Orthorhombic PtCu5Zn6 from first principles

The starting structure is a calculated one from the Alexandria database (agm006069217).

How was it computed?
We optimised the atoms and lattice with plane-wave PBEsol, keeping the symmetry. We then ran the hybrid HSE06 on the result. For comparison we relaxed it with the machine-learned potential MACE-MPA-0.

Computing times, on virtual CPUs of a shared AMD EPYC server
Method | k-points | One run
PBEsol | 9×9×9 | 2.7 min on 1 CPU
r2SCAN | 9×9×9 | 64 s on 2 CPUs
HSE06 | 9×9×9 | 3.9 min on 16 CPUs
MACE-MPA-0 | n/a | under 1 s on 1 CPU
One run is the wall time to compute the 12-atom cell from scratch, at fixed geometry with those k-points, plus any analysis of its bands, orbitals and charges, which differs between methods.

PBEsol: This metal's shear constants change too much with the k-mesh or smearing to give. HSE06 tends to make a metal's bands too wide and its moments too large, so a GGA is often nearer to measurement. The density of states is a broadened average over interpolated bands, and can be 20% or more from the value at the Fermi level itself.

Where are the atoms?
The crystal is orthorhombic (Immm). Its primitive cell in extended XYZ format, in Å:
12
Lattice="-3.8095 0 0 0 6.9443 0 1.9048 -3.4722 -5.7373" pbc="T T T"
Cu 0 3.472 0
Cu -1.905 3.472 -1.939
Cu 0 0 -3.798
Cu 0 3.472 -3.786
Cu -1.905 0 -1.951
Zn -1.905 5.163 0
Zn -1.905 1.782 0
Zn -1.905 -1.714 -3.809
Zn 0 5.186 -1.928
Zn -1.905 1.714 -3.809
Zn 0 1.758 -1.928
Pt 0 0 0

What does the calculation predict?
Property | Method and value
Formation energy (eV/atom) | PBEsol gives −0.179, MACE-MPA-0 gives −0.179
Volume per atom (Å³) | PBEsol gives 12.65, MACE-MPA-0 gives 13.32
Bulk modulus (GPa) | PBEsol gives 146, MACE-MPA-0 gives 119
Density of states within 0.4 eV of E_F (states/eV per atom) | PBEsol gives 0.28, HSE06 gives 0.22
Highest phonon at Γ (cm⁻¹) | PBEsol gives 220, MACE-MPA-0 gives 193

It has no band gap in PBEsol. It has none in HSE06 either.

What is known of its stability?
At 0 K, PBEsol finds no imaginary vibration at the zone centre.